Relaxed structures: MoC

Films of MoC with (10-10) faces were cut to different thicknesses. Each has the bulk's composition, and bare surfaces. The in-plane lattice was held at the bulk's, and all atoms relaxed.

The (10-10) surface of MoC (P63/mmc), 5.0 Å film, relaxed in PBEsol (GPAW):
8
Lattice="2.8856 0 0 0 5.6753 0 0 0 17.1656" pbc="T T F"
C 0 4.256 6.737
Mo 1.443 2.911 7.388
Mo 1.443 5.602 7.388
C 0 1.419 8.126
C 1.443 4.256 9.039
Mo 0 0.073 9.777
Mo 0 2.765 9.777
C 1.443 1.419 10.429

The (10-10) surface of MoC (P63/mmc), 7.5 Å film, relaxed in PBEsol (GPAW):
12
Lattice="2.8856 0 0 0 5.6753 0 0 0 19.665" pbc="T T F"
C 0 4.256 6.765
Mo 1.443 2.897 7.377
Mo 1.443 5.616 7.377
C 0 1.419 8.133
C 1.443 4.256 8.983
Mo 0 0 9.832
Mo 0 2.838 9.832
C 1.443 1.419 10.682
C 0 4.256 11.532
Mo 1.443 0.059 12.288
Mo 1.443 2.778 12.288
C 0 1.419 12.9

The (10-10) surface of MoC (P63/mmc), 10.0 Å film, relaxed in PBEsol (GPAW):
16
Lattice="2.8856 0 0 0 5.6753 0 0 0 22.1644" pbc="T T F"
C 0 4.256 6.774
Mo 1.443 2.897 7.384
Mo 1.443 5.616 7.384
C 0 1.419 8.113
C 1.443 4.256 8.995
Mo 0 0.016 9.828
Mo 0 2.822 9.828
C 1.443 1.419 10.692
C 0 4.256 11.472
Mo 1.443 2.853 12.336
Mo 1.443 5.659 12.336
C 0 1.419 13.169
C 1.443 4.256 14.051
Mo 0 0.06 14.78
Mo 0 2.778 14.78
C 1.443 1.419 15.391
